Relaxed structures: Mo4SSe4Te3

In Mo4SSe4Te3, one Te atom in 6 (site 3 of 3) was replaced by P, As or Sb. All runs used one cell of 24 atoms, in which the atoms and the lattice relaxed.

P substituting for Te (site 3 of 3) in Mo4SSe4Te3 (Pm), 1 in 6, relaxed in rVV10:
24
Lattice="-5.8977 3.4107 0.0346 5.8977 3.4107 -0.0346 0.0944 -3.4107 -13.4187" pbc="T T T"
Te 1.117 -1.699 -11.927
Te 1.117 1.699 -11.927
Se -1.848 0 -11.733
Se 4.054 0 -11.672
Mo -0.879 -1.652 -10.006
Mo -3.738 0 -9.98
Mo 2.117 0 -10.011
Mo -0.879 1.652 -10.006
P -1.828 0 -8.506
Se -4.776 1.699 -8.364
Se 1.121 1.712 -8.399
Te -1.786 3.411 -8.082
Te 1.894 0 -5.256
Te 1.938 3.411 -5.274
S 4.862 1.708 -4.882
S -1.035 1.703 -4.848
Mo 0.887 1.713 -3.357
Mo -1.96 3.411 -3.352
Mo 3.943 3.411 -3.375
Mo 0.887 5.108 -3.357
Se -3.957 3.411 -1.712
Se 1.948 3.411 -1.74
Se -1.033 1.71 -1.629
Se -1.033 5.112 -1.629

As substituting for Te (site 3 of 3) in Mo4SSe4Te3 (Pm), 1 in 6, relaxed in rVV10:
24
Lattice="-5.907 3.4115 0.054 5.907 3.4115 -0.054 0.1454 -3.4115 -13.4243" pbc="T T T"
Te 1.17 -1.699 -11.956
Te 1.17 1.699 -11.956
Se -1.79 0 -11.694
Se 4.12 0 -11.705
Mo -0.803 -1.676 -10.024
Mo -3.705 0 -9.983
Mo 2.183 0 -10.033
Mo -0.803 1.676 -10.024
Se -4.712 1.702 -8.372
Se 1.195 1.71 -8.426
As -1.77 0 -8.313
Te -1.729 3.411 -8.088
Te 1.884 0 -5.272
Te 1.917 3.411 -5.285
S 4.855 1.71 -4.901
S -1.052 1.702 -4.847
Mo 0.877 1.711 -3.367
Mo -1.973 3.411 -3.353
Mo 3.936 3.411 -3.397
Mo 0.877 5.112 -3.367
Se 1.945 3.411 -1.755
Se -3.966 3.411 -1.707
Se -1.04 1.71 -1.632
Se -1.04 5.113 -1.632

Sb substituting for Te (site 3 of 3) in Mo4SSe4Te3 (Pm), 1 in 6, relaxed in rVV10:
24
Lattice="-5.917 3.3895 0.0915 5.917 3.3895 -0.0915 0.2407 -3.3895 -13.6683" pbc="T T T"
Te 1.255 -1.692 -12.231
Te 1.255 1.692 -12.231
Se 4.223 0 -11.974
Se -1.684 0 -11.912
Mo -0.674 -1.667 -10.281
Mo 2.277 0 -10.287
Mo -0.674 1.667 -10.281
Mo -3.609 0 -10.214
Se 1.319 1.697 -8.658
Se -4.598 1.693 -8.567
Te -1.638 3.39 -8.299
Sb -1.651 0 -8.205
Te 1.878 0 -5.326
Te 1.878 3.39 -5.33
S 4.846 1.694 -4.959
S -1.071 1.696 -4.867
Mo 3.926 3.39 -3.454
Mo 0.866 1.695 -3.396
Mo -1.991 3.39 -3.358
Mo 0.866 5.084 -3.396
Se 1.947 3.39 -1.795
Se -3.972 3.39 -1.702
Se -1.043 1.694 -1.65
Se -1.043 5.085 -1.65
